Relaxed structures: USi3

Films of USi3 were cut with (111) or (311) faces. Each has the bulk's composition, and bare surfaces. The in-plane lattice was held at the bulk's, and all atoms relaxed.

USi3 (Pm-3m), relaxed in r2SCAN:
{"group": "Pm-3m", "cell": {"a": 4.007}, "sites": [["Si", "3c", 0, 0.5, 0.5], ["U", "1a", 0, 0, 0]]}

USi3 (Pm-3m), relaxed in r2SCAN+rVV10:
{"group": "Pm-3m", "cell": {"a": 3.998}, "sites": [["Si", "3c", 0, 0.5, 0.5], ["U", "1a", 0, 0, 0]]}

The (111) surface of USi3 (Pm-3m), 11.5 Å film, relaxed in r2SCAN:
20
Lattice="5.6668 0 0 -2.8334 4.9076 0 0 0 22.2029" pbc="T T F"
Si 0 1.436 6.509
Si -1.59 4.19 6.509
Si 1.59 4.19 6.509
U 2.833 1.636 6.584
Si 1.37 0.791 8.763
Si 4.297 0.791 8.763
U 0 3.272 8.822
Si 2.833 3.326 8.763
U 0 0 11.101
Si 2.833 0 11.101
Si -1.417 2.454 11.101
Si 1.417 2.454 11.101
Si 0 1.582 13.44
U 2.833 1.636 13.381
Si -1.463 4.117 13.44
Si 1.463 4.117 13.44
U 0 3.272 15.619
Si 1.243 0.718 15.693
Si 4.423 0.718 15.693
Si 2.833 3.472 15.693

The (111) surface of USi3 (Pm-3m), 11.5 Å film, relaxed in PBEsol:
20
Lattice="5.6351 0 0 -2.8175 4.8801 0 0 0 22.2029" pbc="T T F"
Si 0 1.466 6.52
Si -1.548 4.147 6.52
Si 1.548 4.147 6.52
U 2.818 1.627 6.613
Si 1.375 0.794 8.787
Si 4.26 0.794 8.787
U 0 3.253 8.829
Si 2.818 3.293 8.787
U 0 0 11.101
Si 2.818 0 11.101
Si -1.409 2.44 11.101
Si 1.409 2.44 11.101
Si 0 1.588 13.416
U 2.818 1.627 13.374
Si -1.443 4.086 13.416
Si 1.443 4.086 13.416
U 0 3.253 15.59
Si 1.27 0.733 15.683
Si 4.365 0.733 15.683
Si 2.818 3.414 15.683

The (111) surface of USi3 (Pm-3m), 11.5 Å film, relaxed in r2SCAN+rVV10:
20
Lattice="5.6534 0 0 -2.8267 4.896 0 0 0 22.2029" pbc="T T F"
Si 0 1.439 6.513
Si -1.581 4.177 6.513
Si 1.581 4.177 6.513
U 2.827 1.632 6.591
Si 1.368 0.79 8.769
Si 4.285 0.79 8.769
U 0 3.264 8.826
Si 2.827 3.316 8.769
U 0 0 11.101
Si 2.827 0 11.101
Si -1.413 2.448 11.101
Si 1.413 2.448 11.101
Si 0 1.58 13.434
U 2.827 1.632 13.377
Si -1.458 4.106 13.434
Si 1.458 4.106 13.434
U 0 3.264 15.612
Si 1.246 0.719 15.69
Si 4.407 0.719 15.69
Si 2.827 3.457 15.69

The (311) surface of USi3 (Pm-3m), 12.0 Å film, relaxed in r2SCAN:
40
Lattice="5.6668 0 0 -2.8334 9.3973 0 0 0 23.8136" pbc="T T F"
Si 1.25 2.163 6.519
Si 4.416 2.163 6.519
Si 2.833 7.102 6.623
U 0 6.914 6.665
Si -1.507 9.122 7.487
Si 1.507 9.122 7.487
Si 0 4.206 7.56
U 2.833 4.265 7.643
Si 2.833 1.744 8.829
Si -1.457 6.402 8.903
Si 1.457 6.402 8.903
U 0 1.683 9.036
U 0 8.576 10.007
Si 1.425 3.883 10.055
Si 4.242 3.883 10.055
Si 2.833 8.511 10.114
Si 0 6.007 11.284
U 2.833 5.975 11.34
Si 1.477 1.261 11.371
Si 4.19 1.261 11.371
Si -1.356 8.136 12.443
Si 1.356 8.136 12.443
U 0 3.422 12.474
Si 2.833 3.39 12.53
Si 0 0.887 13.699
U 2.833 0.821 13.807
Si -1.409 5.514 13.759
Si 1.409 5.514 13.759
U 2.833 7.714 14.777
Si 1.376 2.995 14.911
Si 4.291 2.995 14.911
Si 0 7.654 14.984
U 0 5.132 16.171
Si 1.326 0.276 16.327
Si 4.341 0.276 16.327
Si 2.833 5.191 16.253
U 2.833 2.483 17.148
Si 0 2.296 17.191
Si -1.583 7.234 17.295
Si 1.583 7.234 17.295

The (311) surface of USi3 (Pm-3m), 12.0 Å film, relaxed in PBEsol:
40
Lattice="5.6351 0 0 -2.8175 9.3447 0 0 0 23.8136" pbc="T T F"
Si 1.279 2.162 6.557
Si 4.356 2.162 6.557
U 0 6.844 6.691
Si 2.818 7.051 6.679
Si -1.474 9.059 7.527
Si 1.474 9.059 7.527
Si 0 4.192 7.618
U 2.818 4.265 7.67
Si 2.818 1.735 8.853
Si -1.434 6.365 8.933
Si 1.434 6.365 8.933
U 0 1.669 9.034
U 0 8.527 10.033
Si 1.414 3.853 10.067
Si 4.221 3.853 10.067
Si 2.818 8.466 10.107
U 2.818 5.94 11.339
Si 0 5.972 11.296
Si 1.455 1.257 11.361
Si 4.181 1.257 11.361
U 0 3.405 12.475
Si 2.818 3.372 12.517
Si -1.363 8.087 12.452
Si 1.363 8.087 12.452
Si 0 0.879 13.707
Si -1.403 5.492 13.747
Si 1.403 5.492 13.747
U 2.818 0.818 13.781
U 2.818 7.676 14.779
Si 1.384 2.979 14.881
Si 4.251 2.979 14.881
Si 0 7.61 14.961
U 0 5.08 16.144
Si 2.818 5.153 16.196
Si 1.344 0.286 16.286
Si 4.292 0.286 16.286
Si 0 2.294 17.134
U 2.818 2.501 17.122
Si -1.539 7.183 17.257
Si 1.539 7.183 17.257

The (311) surface of USi3 (Pm-3m), 12.0 Å film, relaxed in r2SCAN+rVV10:
40
Lattice="5.6534 0 0 -2.8267 9.375 0 0 0 23.8136" pbc="T T F"
Si 1.252 2.154 6.523
Si 4.402 2.154 6.523
Si 2.827 7.085 6.626
U 0 6.893 6.672
Si -1.5 9.1 7.494
Si 1.5 9.1 7.494
Si 0 4.195 7.571
U 2.827 4.258 7.65
Si 2.827 1.74 8.838
Si -1.451 6.386 8.91
Si 1.451 6.386 8.91
U 0 1.679 9.041
U 0 8.556 10.011
Si 1.422 3.874 10.059
Si 4.232 3.874 10.059
Si 2.827 8.491 10.118
Si 0 5.993 11.285
U 2.827 5.961 11.342
Si 1.473 1.258 11.371
Si 4.181 1.258 11.371
Si -1.354 8.117 12.442
Si 1.354 8.117 12.442
U 0 3.414 12.472
Si 2.827 3.382 12.529
Si 0 0.884 13.696
U 2.827 0.819 13.803
Si -1.405 5.501 13.755
Si 1.405 5.501 13.755
U 2.827 7.696 14.773
Si 1.375 2.989 14.903
Si 4.278 2.989 14.903
Si 0 7.635 14.976
U 0 5.117 16.164
Si 2.827 5.18 16.243
Si 1.326 0.275 16.319
Si 4.327 0.275 16.319
U 2.827 2.483 17.142
Si 0 2.29 17.187
Si -1.575 7.221 17.29
Si 1.575 7.221 17.29
